Relaxed structures: AlBN2

The amount of C in strained AlBN2 was varied, by putting it in place of one N atom (next to 1 Al and 3 B) in cells of 36, 16 and 8 atoms. In each cell the atoms and the lattice normal to the strained plane relaxed.

C substituting for N (next to 1 Al and 3 B) in AlBN2 (P3m1), under -1% of biaxial strain in the (0001) plane, 5.56% C, spin-polarized, relaxed in PBEsol (VASP):
{"group": "R3m", "cell": {"a": 8.468, "c": 14.13}, "sites": [["Al", "3a", 0, 0, 0.2786], ["Al", "3a", 0, 0, 0.6127], ["Al", "3a", 0, 0, 0.9478], ["Al", "18c", 0.0017, 0.3349, 0.6109], ["B", "9b", 0.2218, 0.4435, 0.1064], ["B", "9b", 0.2219, 0.4438, 0.7738], ["B", "9b", 0.2222, 0.4443, 0.4393], ["C", "3a", 0, 0, 0.8103], ["N", "3a", 0, 0, 0.1448], ["N", "3a", 0, 0, 0.4777], ["N", "9b", 0.2208, 0.4416, 0.331], ["N", "9b", 0.2215, 0.4431, 0.6671], ["N", "9b", 0.2221, 0.4442, 0.9987], ["N", "18c", 0.0024, 0.3337, 0.1439]]}

C substituting for N (next to 1 Al and 3 B) in AlBN2 (P3m1), under -1% of biaxial strain in the (0001) plane, 12.5% C, relaxed in PBEsol (VASP):
16
Lattice="-2.8226 0.0001 -4.7311 2.8226 0.0001 -4.7311 2.8226 -4.8889 0.0001" pbc="T T T"
Al 1.411 -4.071 -7.089
Al -0.008 -1.629 -7.11
N 1.411 -2.427 -6.345
N -0.003 -0.011 -6.312
B 1.411 -2.444 -4.806
B 0.002 -0.021 -4.79
C 1.411 -4.066 -4.278
N 4.234 -4.076 -4.259
N 0.008 -1.626 -4.27
N 2.815 -1.626 -4.27
Al 0.008 -1.629 -2.379
Al 1.411 -4.068 -2.317
N 1.411 -2.429 -1.576
N 0.003 -0.011 -1.581
B 1.411 -2.438 -0.062
B -0.002 -0.021 -0.059

C substituting for N (next to 1 Al and 3 B) in AlBN2 (P3m1), under -1% of biaxial strain in the (0001) plane, 25% C, relaxed in PBEsol (VASP):
8
Lattice="2.8226 0 0 -1.4113 2.4444 0 0 0 9.6433" pbc="T T T"
C 1.411 0.815 0.491
Al 1.411 0.815 2.475
N 0 0 3.277
B 0 0 4.775
N 1.411 0.815 5.322
Al 1.411 0.815 7.196
N 0 0 7.975
B 0 0 9.474
